V5Al (Cmmm)

The starting structure is a calculated one from the Open Quantum Materials Database.

r2SCAN: meta-GGA DFT (our DFT code), gave the structure
PBEsol: plane-wave DFT (our DFT code), relaxed for itself

Computing times, on virtual CPUs of a shared AMD EPYC server
Method | k-points | One run
r2SCAN (our DFT code) | 9×9×12 | 66 s on 1 CPU
PBEsol (our DFT code) | 9×9×12 | 44 s on 1 CPU
TM (VASP) | 9×9×12 | not given
r2SCAN+SOC (our DFT code) | 9×9×12 | 89 s on 2 CPUs
HSE06 (our DFT code) | 7×7×10 | 51 s on 4 CPUs
One run is the wall time to compute the 6-atom cell from scratch, at fixed geometry with those k-points, plus any analysis of its bands, orbitals and charges, which differs between methods.

The plasma energy is the unscreened one, from the bands' slopes on the Fermi surface, which was sampled on a fine grid of its own, and not on the k-mesh. It is not the plasmon's energy, which is shifted by transitions between bands. Among metals that have been measured, Drude fits to optical data mostly come within 10% of such values for simple and noble metals. They are up to about 40% lower for transition metals and their compounds, and lower still for strongly correlated ones. The mean over directions is a root mean square. The resistivity is only the part that phonons cause in a perfect, ordered crystal, by the Boltzmann equation with harmonic phonons and no thermal expansion. In tests, half of 74 compounds measured 1.1 to 2 times r2SCAN's value, or 1.2 to 2.1 times PBEsol's, in part from their defects. A quarter measured more, carbides often several times as much, and a few about a third less than was computed. With a mean free path under about 3 nm a real metal's resistivity begins to saturate. That is left out, and may be why PBEsol puts titanium's and vanadium's about 25% high. Vanadium's is 60% high in r2SCAN, which makes its coupling too strong. The mean over directions is the inverse of the mean conductivity, and is near a polycrystal's value.

data_V5Al
_symmetry_space_group_name_H-M 'Cmmm'
_symmetry_Int_Tables_number 65
_cell_length_a 4.32
_cell_length_b 12.37
_cell_length_c 3.048
_cell_angle_alpha 90
_cell_angle_beta 90
_cell_angle_gamma 90
loop_
_atom_site_label
_atom_site_fract_x
_atom_site_fract_y
_atom_site_fract_z
Al1 0 0.5 0.5
V1 0 0 0
V2 0 0.3205 0
V3 0 0.162 0.5

Formation energy (eV/atom): r2SCAN gives −0.131, PBEsol gives −0.096
Volume per atom (Å³): r2SCAN gives 13.57, PBEsol gives 13.29
Resistivity from phonons at 300 K (mean over directions), in μΩ cm: r2SCAN gives 57.6, PBEsol gives 54.7
Drude plasma energy (mean over directions), in eV: r2SCAN gives 3.82, PBEsol gives 3.88

It has no band gap in r2SCAN, and the states at the Fermi level are mainly V d. It has none in HSE06 either.

At 0 K, r2SCAN finds no imaginary vibration in a supercell of 216 atoms.